Relaxed structures: Zn2HfSnO6

In Zn2HfSnO6, a fraction x of the Zn atoms was replaced by Mg. Every composition used one cell of 10 atoms with 2 of these sites, and the atoms and the lattice relaxed.

Mg2HfSnO6 (R3), relaxed in PBEsol (VASP):
{"group": "R3", "cell": {"a": 5.25, "c": 14.117}, "sites": [["Hf", "3a", 0, 0, 0.4964], ["Mg", "3a", 0, 0, 0.2081], ["Mg", "3a", 0, 0, 0.7061], ["O", "9b", 0.0072, 0.7034, 0.599], ["O", "9b", 0.0074, 0.3053, 0.099], ["Sn", "3a", 0, 0, 0.9981]]}
